Relaxed structures: ZnSnAs2

In ZnSnAs2, one Sn atom in 8 was replaced by V, Nb or Ta. All runs used one cell of 32 atoms, in which the atoms and the lattice relaxed.

V substituting for Sn in ZnSnAs2 (I-42d), 1 in 8, spin-polarized, relaxed in r2SCAN (VASP):
{"group": "I-4", "cell": {"a": 8.266, "c": 23.347}, "sites": [["As", "8g", 0.0096, 0.256, 0.6918], ["As", "8g", 0.0112, 0.7398, 0.4361], ["As", "8g", 0.0125, 0.737, 0.9377], ["As", "8g", 0.0132, 0.2372, 0.1879], ["Sn", "2a", 0, 0, 0], ["Sn", "2b", 0, 0, 0.5], ["Sn", "2c", 0, 0.5, 0.25], ["Sn", "8g", 0.2477, 0.2519, 0.8735], ["V", "2d", 0, 0.5, 0.75], ["Zn", "4e", 0, 0, 0.2516], ["Zn", "4f", 0, 0.5, 0.0012], ["Zn", "8g", 0.2455, 0.25, 0.6262]]}

V substituting for Sn in ZnSnAs2 (I-42d), 1 in 8, spin-polarized, relaxed in PBEsol (GPAW):
{"group": "I-4", "cell": {"a": 8.228, "c": 23.236}, "sites": [["As", "8g", 0.0112, 0.2563, 0.6929], ["As", "8g", 0.012, 0.7393, 0.4357], ["As", "8g", 0.0137, 0.7355, 0.9378], ["As", "8g", 0.0142, 0.2358, 0.1879], ["Sn", "2a", 0, 0, 0], ["Sn", "2b", 0, 0, 0.5], ["Sn", "2c", 0, 0.5, 0.25], ["Sn", "8g", 0.247, 0.2527, 0.8733], ["V", "2d", 0, 0.5, 0.75], ["Zn", "4e", 0, 0, 0.252], ["Zn", "4f", 0, 0.5, 0.0017], ["Zn", "8g", 0.2447, 0.2503, 0.6264]]}

Nb substituting for Sn in ZnSnAs2 (I-42d), 1 in 8, spin-polarized, relaxed in r2SCAN (VASP):
{"group": "I-4", "cell": {"a": 8.282, "c": 23.488}, "sites": [["As", "8g", 0.0088, 0.2491, 0.6893], ["As", "8g", 0.0117, 0.7387, 0.9373], ["As", "8g", 0.0126, 0.738, 0.4375], ["As", "8g", 0.0136, 0.2379, 0.1879], ["Nb", "2d", 0, 0.5, 0.75], ["Sn", "2a", 0, 0, 0], ["Sn", "2b", 0, 0, 0.5], ["Sn", "2c", 0, 0.5, 0.25], ["Sn", "8g", 0.2485, 0.7493, 0.1253], ["Zn", "4e", 0, 0, 0.2509], ["Zn", "4f", 0, 0.5, 0.5006], ["Zn", "8g", 0.2475, 0.2493, 0.6254]]}

Nb substituting for Sn in ZnSnAs2 (I-42d), 1 in 8, spin-polarized, relaxed in PBEsol (GPAW):
{"group": "I-4", "cell": {"a": 8.25, "c": 23.367}, "sites": [["As", "8g", 0.011, 0.2494, 0.6902], ["As", "8g", 0.013, 0.7372, 0.9374], ["As", "8g", 0.0131, 0.7373, 0.4373], ["As", "8g", 0.0145, 0.2369, 0.1878], ["Nb", "2d", 0, 0.5, 0.75], ["Sn", "2a", 0, 0, 0], ["Sn", "2b", 0, 0, 0.5], ["Sn", "2c", 0, 0.5, 0.25], ["Sn", "8g", 0.2496, 0.7501, 0.1256], ["Zn", "4e", 0, 0, 0.2507], ["Zn", "4f", 0, 0.5, 0.5001], ["Zn", "8g", 0.2479, 0.2493, 0.6254]]}

Ta substituting for Sn in ZnSnAs2 (I-42d), 1 in 8, spin-polarized, relaxed in r2SCAN (VASP):
{"group": "I-4", "cell": {"a": 8.281, "c": 23.491}, "sites": [["As", "8g", 0.009, 0.2501, 0.6899], ["As", "8g", 0.0119, 0.7384, 0.9374], ["As", "8g", 0.0129, 0.7385, 0.4374], ["As", "8g", 0.0134, 0.2381, 0.1878], ["Sn", "2a", 0, 0, 0], ["Sn", "2b", 0, 0, 0.5], ["Sn", "2c", 0, 0.5, 0.25], ["Sn", "8g", 0.249, 0.7496, 0.1253], ["Ta", "2d", 0, 0.5, 0.75], ["Zn", "4e", 0, 0, 0.2504], ["Zn", "4f", 0, 0.5, 0.5001], ["Zn", "8g", 0.2475, 0.2498, 0.6255]]}

Ta substituting for Sn in ZnSnAs2 (I-42d), 1 in 8, spin-polarized, relaxed in PBEsol (GPAW):
{"group": "I-4", "cell": {"a": 8.251, "c": 23.372}, "sites": [["As", "8g", 0.011, 0.2498, 0.6905], ["As", "8g", 0.0132, 0.737, 0.9375], ["As", "8g", 0.0137, 0.7376, 0.4372], ["As", "8g", 0.0141, 0.2371, 0.1878], ["Sn", "2a", 0, 0, 0], ["Sn", "2b", 0, 0, 0.5], ["Sn", "2c", 0, 0.5, 0.25], ["Sn", "8g", 0.2497, 0.7502, 0.1254], ["Ta", "2d", 0, 0.5, 0.75], ["Zn", "4e", 0, 0, 0.2504], ["Zn", "4f", 0, 0.5, 0.0001], ["Zn", "8g", 0.2481, 0.2498, 0.6255]]}
